Tetragonal Sn3AsTe2 from first principles

The starting structure is a calculated one from the Alexandria database (agm005690597).

Method
r2SCAN: meta-GGA DFT (our DFT code), gave the structure
PBEsol: plane-wave DFT (our DFT code), relaxed for itself
MACE-MPA-0: machine-learned potential, relaxed for itself
LDA (VWN): all-electron DFT (FLEUR), at the r2SCAN geometry

Computing times, on virtual CPUs of a shared AMD EPYC server
Method | k-points | One run
r2SCAN (our DFT code) | 9×9×9 | 71 s on 1 CPU
r2SCAN (VASP) | 9×9×9 | not given
PBEsol (our DFT code) | 9×9×9 | 43 s on 1 CPU
LDA (VWN) (FLEUR) | 9×9×9 | not given
r2SCAN-L (VASP) | 9×9×9 | not given
r2SCAN (our DFT code, second run) | 9×9×9 | 46 s on 1 CPU
HSE06 (our DFT code) | 9×9×9 | 40 s on 16 CPUs
MACE-MPA-0 | n/a | under 1 s on 1 CPU
One run is the wall time to compute the 6-atom cell from scratch, at fixed geometry with those k-points, plus any analysis of its bands, orbitals and charges, which differs between methods.

The density of states is a broadened average over interpolated bands, and can be 20% or more from the value at the Fermi level itself.

Structure
data_Sn3AsTe2
_symmetry_space_group_name_H-M 'I4/mmm'
_symmetry_Int_Tables_number 139
_cell_length_a 4.33
_cell_length_b 4.33
_cell_length_c 18.759
_cell_angle_alpha 90
_cell_angle_beta 90
_cell_angle_gamma 90
loop_
_atom_site_label
_atom_site_fract_x
_atom_site_fract_y
_atom_site_fract_z
As1 0 0 0.5
Sn1 0 0 0
Sn2 0 0 0.3498
Te1 0 0 0.1684

Properties
Property | r2SCAN | PBEsol | MACE-MPA-0 | LDA (VWN)
Formation energy (eV/atom) | −0.136 | −0.176 | −0.190 | n/a
Volume per atom (Å³) | 29.31 | 28.30 | 29.79 | n/a
Bulk modulus (GPa) | n/a | 51 | 41 | n/a
Density of states at E_F (states/eV per atom) | 0.39 | 0.43 | n/a | 0.46
Shear modulus (GPa) | n/a | 16 | 21 | n/a
Highest phonon at Γ (cm⁻¹) | n/a | n/a | 134 | n/a

It has no band gap in r2SCAN, and the states at the Fermi level are mainly Te p, As p and Sn s. It has none in HSE06 either. With 11×11×11 k-points in place of 9×9×9, r2SCAN gives a density of states at E_F of 0.43 states/eV per atom.

Stability
At 0 K, local-orbital LDA in the program CP2K finds it unstable, with imaginary vibration at the zone centre (down to 44i cm⁻¹).